Relaxed structures: LaAuGaAl2

The outermost plane of Al on both faces of a (100) film of LaAuGaAl2 was replaced by Zn, In or Sn. The film has 20 atoms in its cell. They relaxed, at the in-plane lattice that an earlier step gave it.

A (100) film of LaAuGaAl2, about 9 Å thick ({100} on the underlying tetragonal axes), relaxed in PBEsol:
20
Lattice="4.3645 0 0 0 10.7467 0 0 0 19.4874" pbc="T T F"
Al 2.182 1.187 6.329
Al 0 2.731 6.409
Ga 0 7.837 6.456
La 2.182 5.29 6.606
Au 2.182 9.357 6.567
La 0 10.733 8.545
Ga 2.182 2.48 8.636
Al 2.182 7.886 8.633
Au 0 3.893 8.722
Al 0 6.366 8.689
Al 2.182 0.993 10.799
Au 2.182 9.266 10.765
Al 0 2.512 10.854
La 2.182 5.36 10.943
Ga 0 7.853 10.852
Au 0 3.983 12.92
La 0 10.663 12.881
Ga 2.182 2.464 13.032
Al 2.182 8.105 13.079
Al 0 6.56 13.158

A (100) film of LaAuGaAl2, about 9 Å thick ({100} on the underlying tetragonal axes), relaxed in r2SCAN:
20
Lattice="4.3645 0 0 0 10.7467 0 0 0 19.4874" pbc="T T F"
Al 2.182 1.195 6.292
Al 0 2.716 6.404
Ga 0 7.833 6.433
La 2.182 5.296 6.547
Au 2.182 9.36 6.53
La 0 10.724 8.537
Ga 2.182 2.467 8.617
Al 2.182 7.894 8.614
Au 0 3.896 8.722
Al 0 6.379 8.677
Al 2.182 1.005 10.81
Au 2.182 9.269 10.766
Al 0 2.521 10.873
Ga 0 7.84 10.871
La 2.182 5.35 10.951
La 0 10.669 12.94
Au 0 3.986 12.958
Ga 2.182 2.46 13.054
Al 2.182 8.089 13.083
Al 0 6.568 13.196

A (100) film of LaAuGaAl2, about 9 Å thick ({100} on the underlying tetragonal axes), with Zn for the outermost Al, relaxed in PBEsol:
20
Lattice="4.3645 0 0 0 10.7467 0 0 0 19.8292" pbc="T T F"
Zn 2.182 1.094 6.607
Zn 0 2.505 6.74
Ga 0 7.825 6.671
Au 2.182 9.254 6.781
La 2.182 5.397 6.907
La 0 10.681 8.673
Ga 2.182 2.6 8.768
Au 0 4.006 8.83
Al 0 6.461 8.937
Al 2.182 7.937 8.919
Al 2.182 1.087 10.892
Al 0 2.563 10.91
Au 2.182 9.379 10.999
Ga 0 7.973 11.061
La 2.182 5.308 11.157
La 0 0.024 12.922
Au 0 3.88 13.048
Zn 2.182 7.878 13.089
Ga 2.182 2.452 13.158
Zn 0 6.467 13.222

A (100) film of LaAuGaAl2, about 9 Å thick ({100} on the underlying tetragonal axes), with Zn for the outermost Al, relaxed in r2SCAN:
20
Lattice="4.3645 0 0 0 10.7467 0 0 0 19.8292" pbc="T T F"
Zn 2.182 1.259 6.52
Zn 0 2.633 6.604
Ga 0 7.819 6.64
Au 2.182 9.367 6.748
La 2.182 5.239 6.798
La 0 10.729 8.671
Al 2.182 7.885 8.797
Ga 2.182 2.546 8.887
Au 0 3.91 8.891
Al 0 6.372 8.851
Ga 0 7.919 10.943
Au 2.182 9.284 10.938
Al 2.182 0.999 10.979
Al 0 2.512 11.033
La 2.182 5.355 11.158
La 0 10.613 13.031
Au 0 3.993 13.081
Ga 2.182 2.446 13.189
Zn 2.182 8.007 13.225
Zn 0 6.632 13.309

A (100) film of LaAuGaAl2, about 9 Å thick ({100} on the underlying tetragonal axes), with In for the outermost Al, relaxed in PBEsol:
20
Lattice="4.3645 0 0 0 10.7467 0 0 0 19.8292" pbc="T T F"
In 0 2.964 6.137
In 2.182 1.112 6.315
Ga 0 7.794 6.669
La 2.182 5.405 6.787
Au 2.182 9.156 6.769
La 0 10.723 8.698
Ga 2.182 2.524 8.786
Au 0 3.881 8.82
Al 0 6.341 8.911
Al 2.182 7.861 8.92
Al 2.182 0.968 10.918
Al 0 2.488 10.91
Ga 0 7.897 11.043
Au 2.182 9.254 11.009
La 2.182 5.349 11.131
La 0 0.031 13.042
Au 0 3.782 13.06
Ga 2.182 2.421 13.16
In 0 6.485 13.514
In 2.182 8.337 13.693

A (100) film of LaAuGaAl2, about 9 Å thick ({100} on the underlying tetragonal axes), with In for the outermost Al, relaxed in r2SCAN:
20
Lattice="4.3645 0 0 0 10.7467 0 0 0 19.8292" pbc="T T F"
In 0 2.952 6.093
In 2.182 1.115 6.274
Ga 0 7.803 6.645
La 2.182 5.412 6.725
Au 2.182 9.155 6.747
La 0 10.727 8.694
Ga 2.182 2.511 8.79
Au 0 3.875 8.81
Al 0 6.344 8.886
Al 2.182 7.865 8.91
Al 2.182 0.971 10.943
Al 0 2.491 10.919
Ga 0 7.885 11.04
Au 2.182 9.248 11.019
La 2.182 5.354 11.136
La 0 0.039 13.104
Au 0 3.781 13.082
Ga 2.182 2.43 13.184
In 0 6.488 13.555
In 2.182 8.325 13.736

A (100) film of LaAuGaAl2, about 9 Å thick ({100} on the underlying tetragonal axes), with Sn for the outermost Al, relaxed in PBEsol:
20
Lattice="4.3645 0 0 0 10.7467 0 0 0 19.8292" pbc="T T F"
Sn 0 2.902 6.216
Sn 2.182 1.02 6.283
Ga 0 7.791 6.58
Au 2.182 9.112 6.708
La 2.182 5.445 6.773
La 0 0.027 8.755
Ga 2.182 2.501 8.762
Au 0 3.902 8.829
Al 0 6.386 8.874
Al 2.182 7.927 8.887
Al 0 2.553 10.942
Al 2.182 1.012 10.955
Au 2.182 9.275 11
La 2.182 5.4 11.074
Ga 0 7.874 11.067
La 0 0.071 13.056
Au 0 3.739 13.121
Ga 2.182 2.417 13.249
Sn 0 6.394 13.546
Sn 2.182 8.275 13.614

A (100) film of LaAuGaAl2, about 9 Å thick ({100} on the underlying tetragonal axes), with Sn for the outermost Al, relaxed in r2SCAN:
20
Lattice="4.3645 0 0 0 10.7467 0 0 0 19.8292" pbc="T T F"
Sn 2.182 1.033 6.24
Sn 0 2.896 6.169
Ga 0 7.801 6.565
La 2.182 5.449 6.718
Au 2.182 9.119 6.691
La 0 0.02 8.752
Ga 2.182 2.489 8.762
Au 0 3.893 8.818
Al 0 6.386 8.854
Al 2.182 7.927 8.878
Al 2.182 1.013 10.975
Al 0 2.553 10.951
Au 2.182 9.267 11.011
La 2.182 5.393 11.077
Ga 0 7.862 11.067
La 0 0.075 13.111
Au 0 3.746 13.138
Ga 2.182 2.428 13.264
Sn 0 6.406 13.589
Sn 2.182 8.27 13.66
